Magnetic moments of Mg7Tb13Co4 (R3m)

The starting structure is that of Mg7Dy13Co4 (R3m), with Dy replaced by Tb.

VASP relaxed the atoms and the lattice in PBE, with PBE PAW potentials (Mg, Co, Tb_3), a 520 eV cutoff, Gaussian smearing of 0.1 eV and 4×4×4 k-points along the computed cell's own vectors. The spins are collinear and spin–orbit coupling is left out, so no moment has an orbital part. An atom's moment is the part within a sphere round it, so the atoms' moments needn't add up to the cell's.

Computing times, on virtual CPUs of a shared Intel Xeon server
Method | k-points | Work | Runs | Total CPU time
PBE (VASP) | 4×4×4 | 1 cell of 24 atoms, relaxed | 4 | 8.1 h
A total includes any relaxation, mostly from another method's geometry, and further runs for band edges, spin states, other properties or references, whose cells and meshes can differ.

The 4f electrons of Tb are frozen in the core, as in Tb³⁺, so no computed moment includes theirs. By Hund's rules the free ion has 9 μB, from spin and orbit together, and a crystal's field can lower that. The PBE formation energy is against the pure elements, each relaxed by the same method, and has no fitted corrections. In a test on known compounds, such values lay typically 0.05 eV per atom from measured enthalpies, and over 0.18 in one case of ten. It doesn't show whether the crystal is stable against other compounds.

Property | Method and value
Net spin moment of the 24-atom cell, without the 4f electrons of Tb | PBE gives 0.00 μB
Formation energy | PBE gives −0.129 eV/atom
Volume | PBE gives 25.45 Å³ per atom

In PBE the state given has no atom with a moment of 0.1 μB or more, and no gap or one of under 0.1 eV. Its spins started with sizes of 2.5 μB on Co. The crystal was first relaxed from a start with parallel spins, and two other patterns of signs were then tried at that geometry. Both ended with much the same moments as the first. An order that wasn't tried may lie lower. The relaxation kept the symmetry of the atoms and their starting spins. Any distortions of under 0.02 Å were then averaged out.

The crystal is trigonal (R3m). Its 24-atom cell in JSON:
{"lattice_angstrom": [[4.7706, 2.7543, 7.7461], [-4.7706, 2.7543, 7.7461], [0.0, -5.5086, 7.7461]], "species": ["Mg", "Mg", "Mg", "Mg", "Mg", "Mg", "Mg", "Co", "Co", "Co", "Co", "Tb", "Tb", "Tb", "Tb", "Tb", "Tb", "Tb", "Tb", "Tb", "Tb", "Tb", "Tb", "Tb"], "fractional": [[0.5795, 0.5795, 0.5795], [0.5833, 0.2562, 0.5833], [0.2562, 0.5833, 0.5833], [0.5833, 0.5833, 0.2562], [0.9367, 0.9367, 0.5593], [0.5593, 0.9367, 0.9367], [0.9367, 0.5593, 0.9367], [0.1397, 0.1397, 0.1397], [0.1419, 0.5843, 0.1419], [0.5843, 0.1419, 0.1419], [0.1419, 0.1419, 0.5843], [0.1896, 0.1896, 0.8116], [0.8116, 0.1896, 0.1896], [0.1896, 0.8116, 0.1896], [0.809, 0.809, 0.1875], [0.1875, 0.809, 0.809], [0.809, 0.1875, 0.809], [0.3447, 0.3447, 0.3447], [0.341, 0.9688, 0.341], [0.9688, 0.341, 0.341], [0.341, 0.341, 0.9688], [0.5618, 0.5618, 0.9419], [0.9419, 0.5618, 0.5618], [0.5618, 0.9419, 0.5618]]}

Spin moments in μB, without the 4f electrons of Tb, in the same order of atoms:
PBE: 0.00 0.00 0.00 0.00 0.00 0.00 0.00 0.00 0.00 0.00 0.00 0.00 0.00 0.00 0.00 0.00 0.00 0.00 0.00 0.00 0.00 0.00 0.00 0.00